Relaxed structures: Pb2SSe

In Pb2SSe, every Pb atom was replaced by Cd, Sn or Hg. Each began in the structure of Pb2SSe, and the atoms and the lattice relaxed within its symmetry.

Cd2SSe (Amm2), unstable to distortion according to a learned potential, relaxed in rev-vdW-DF2 (VASP):
{"group": "Amm2", "cell": {"a": 3.895, "b": 3.83, "c": 12.591}, "sites": [["Cd", "2a", 0, 0, 0.1521], ["Cd", "2b", 0.5, 0, 0.8399], ["S", "2b", 0.5, 0, 0.6317], ["Se", "2a", 0, 0, 0.3764]]}

Hg2SSe (Amm2), unstable to distortion according to a learned potential, relaxed in rev-vdW-DF2 (VASP):
{"group": "Amm2", "cell": {"a": 3.843, "b": 3.752, "c": 13.207}, "sites": [["Hg", "2a", 0, 0, 0.1129], ["Hg", "2b", 0.5, 0, 0.842], ["S", "2b", 0.5, 0, 0.6428], ["Se", "2a", 0, 0, 0.4023]]}

Hg2SSe (Amm2), held on the lattice of Pb2SSe, relaxed in rev-vdW-DF2 (VASP):
{"group": "Amm2", "cell": {"a": 4.389, "b": 4.214, "c": 11.842}, "sites": [["Hg", "2a", 0, 0, 0.148], ["Hg", "2b", 0.5, 0, 0.8464], ["S", "2b", 0.5, 0, 0.6298], ["Se", "2a", 0, 0, 0.3758]]}
